Relaxed structures: HgZnGa4S8

Hydrostatic pressure was applied to HgZnGa4S8. The atoms and the lattice relaxed at each pressure.

HgZnGa4S8 (C2), at 1.5 GPa, relaxed in PBE (VASP):
{"group": "C2", "cell": {"a": 12.242, "b": 5.22, "c": 10.431, "beta": 115.1}, "sites": [["Ga", "4c", 0.2463, 0.5027, 0.8703], ["Ga", "4c", 0.2463, 0.9976, 0.6202], ["Hg", "2a", 0, 0.5001, 0], ["S", "4c", 0.1212, 0.235, 0.6906], ["S", "4c", 0.1216, 0.7561, 0.4277], ["S", "4c", 0.1299, 0.7906, 0.9255], ["S", "4c", 0.1299, 0.2192, 0.2084], ["Zn", "2b", 0, 0.4977, 0.5]]}

HgZnGa4S8 (C2), at 3 GPa, relaxed in PBE (VASP):
{"group": "C2", "cell": {"a": 12.073, "b": 5.183, "c": 10.354, "beta": 115.29}, "sites": [["Ga", "4c", 0.2464, 0.5028, 0.3704], ["Ga", "4c", 0.2465, 0.9974, 0.1203], ["Hg", "2b", 0, 0.5004, 0.5], ["S", "4c", 0.1198, 0.2322, 0.1912], ["S", "4c", 0.1198, 0.7586, 0.9254], ["S", "4c", 0.128, 0.2156, 0.7092], ["S", "4c", 0.1282, 0.7943, 0.4228], ["Zn", "2a", 0, 0.4975, 0]]}

HgZnGa4S8 (C2), at 6 GPa, relaxed in PBE (VASP):
{"group": "C2", "cell": {"a": 11.794, "b": 5.121, "c": 10.23, "beta": 115.61}, "sites": [["Ga", "4c", 0.2465, 0.503, 0.8705], ["Ga", "4c", 0.2467, 0.9971, 0.6205], ["Hg", "2a", 0, 0.5008, 0], ["S", "4c", 0.1169, 0.7628, 0.4217], ["S", "4c", 0.1172, 0.2279, 0.6921], ["S", "4c", 0.125, 0.2101, 0.2103], ["S", "4c", 0.1256, 0.8, 0.9187], ["Zn", "2b", 0, 0.4975, 0.5]]}
